MnInF6 (R-3m)

This crystal was derived from RuAuF6 (R-3m) by replacing Au by In, then replacing Ru by Mn.

How was it computed?
The DFT code relaxed the cell in PBEsol, with the DFT code's soft PAW datasets, plane waves to 420 eV, Gaussian smearing of 0.1 eV. A copy was also relaxed with the hybrid HSE06.

Computing times, on virtual CPUs of a shared AMD EPYC server
Method | k-points | One run
PBEsol | 8×8×8 | 41 s on 1 CPU
r2SCAN | 8×8×8 | 45 s on 1 CPU
HSE06 | 8×8×8 | 55 s on 8 CPUs
HISS | 8×8×8 | 59 s on 8 CPUs
PBEsol+DMFT (w2dynamics) | 10×10×10 | not given
One run is the wall time to compute the 8-atom cell from scratch, at fixed geometry with those k-points, plus any analysis of its bands, orbitals and charges, which differs between methods. DMFT's k-points and times are for primitive cells, which can have fewer atoms, and one run covers its bands and all the iterations of its loop.

A machine-learned potential finds that this structure, once disturbed, distorts and gains at least 343 meV per atom. The formation energy's elemental references include antiferromagnetic fcc Mn. HSE06 tends to make a metal's bands too wide and its moments too large, so a GGA is often nearer to measurement. The density of states is a broadened average over interpolated bands, and can be 20% or more from the value at the Fermi level itself. Bulk MnInF6 was computed with parallel spins. At its relaxed geometry under PBEsol, the lower of two antiparallel starts ends about 35 meV per magnetic atom higher, and no other order was tried.

Where are the atoms?
The crystal is trigonal (R-3m). Its primitive cell in JSON:
{"lattice_angstrom": [[3.5475, 2.0481, 2.1626], [-3.5475, 2.0481, 2.1626], [0.0, -4.0963, 2.1626]], "species": ["F", "F", "F", "F", "F", "F", "Mn", "In"], "fractional": [[0.7878, 0.4421, 0.7878], [0.2122, 0.5579, 0.2122], [0.7878, 0.7878, 0.4421], [0.2122, 0.2122, 0.5579], [0.4421, 0.7878, 0.7878], [0.5579, 0.2122, 0.2122], [0.5, 0.5, 0.5], [0.0, 0.0, 0.0]]}

What is known of its stability?
At 0 K, PBEsol finds it unstable against strain.

What does the calculation predict?
Method | Formation energy (eV/atom) | Spin moment per atom (μB) | Volume per atom (Å³) | Density of states at E_F (states/eV per atom)
PBEsol | −2.171 | 0.29 | 11.78 | 0.16
HSE06 | −2.213 | 0.25 | 12.27 | 0.01

It has no band gap in PBEsol, and the states at the Fermi level are mainly In s and F p. It has none in HSE06 either. Dynamical mean-field theory (PBEsol+DMFT in w2dynamics; U = 6.8 eV and J = 0.76 eV on Mn d; a static U of 12 eV on F p) describes the paramagnet at 600 K. Such results depend on U and J, and some true Mott insulators stay metals. The paramagnet is a metal whose carriers scatter off the localised d electrons of Mn, so no mass enhancement is given. It has unscreened d moments of up to 2.9 μB.